Relaxed structures: Ti4MnAu3

In Ti4MnAu3, every Mn atom was replaced by Fe, Co or Ni. Each began in the structure of Ti4MnAu3, and the atoms and the lattice relaxed within its symmetry.

Ti4MnAu3 (P4/mmm), spin-polarized, relaxed in r2SCAN (VASP):
{"group": "P4/mmm", "cell": {"a": 2.984, "c": 14.36}, "sites": [["Au", "1d", 0.5, 0.5, 0.5], ["Au", "2h", 0.5, 0.5, 0.2291], ["Mn", "1c", 0.5, 0.5, 0], ["Ti", "2g", 0, 0, 0.099], ["Ti", "2g", 0, 0, 0.3657]]}

Ti4MnAu3 (P4/mmm), spin-polarized, relaxed in PBEsol (VASP):
{"group": "P4/mmm", "cell": {"a": 2.932, "c": 14.391}, "sites": [["Au", "1d", 0.5, 0.5, 0.5], ["Au", "2h", 0.5, 0.5, 0.2312], ["Mn", "1c", 0.5, 0.5, 0], ["Ti", "2g", 0, 0, 0.0985], ["Ti", "2g", 0, 0, 0.3665]]}

Ti4FeAu3 (P4/mmm), relaxed in PBEsol (VASP):
{"group": "P4/mmm", "cell": {"a": 2.878, "c": 14.83}, "sites": [["Au", "1d", 0.5, 0.5, 0.5], ["Au", "2h", 0.5, 0.5, 0.2343], ["Fe", "1c", 0.5, 0.5, 0], ["Ti", "2g", 0, 0, 0.0996], ["Ti", "2g", 0, 0, 0.3672]]}

Ti4CoAu3 (P4/mmm), spin-polarized, relaxed in PBEsol (VASP):
{"group": "P4/mmm", "cell": {"a": 2.856, "c": 15.069}, "sites": [["Au", "1d", 0.5, 0.5, 0.5], ["Au", "2h", 0.5, 0.5, 0.2367], ["Co", "1c", 0.5, 0.5, 0], ["Ti", "2g", 0, 0, 0.1027], ["Ti", "2g", 0, 0, 0.3681]]}

Ti4NiAu3 (P4/mmm), relaxed in PBEsol (VASP):
{"group": "P4/mmm", "cell": {"a": 2.854, "c": 15.179}, "sites": [["Au", "1d", 0.5, 0.5, 0.5], ["Au", "2h", 0.5, 0.5, 0.2382], ["Ni", "1c", 0.5, 0.5, 0], ["Ti", "2g", 0, 0, 0.106], ["Ti", "2g", 0, 0, 0.369]]}
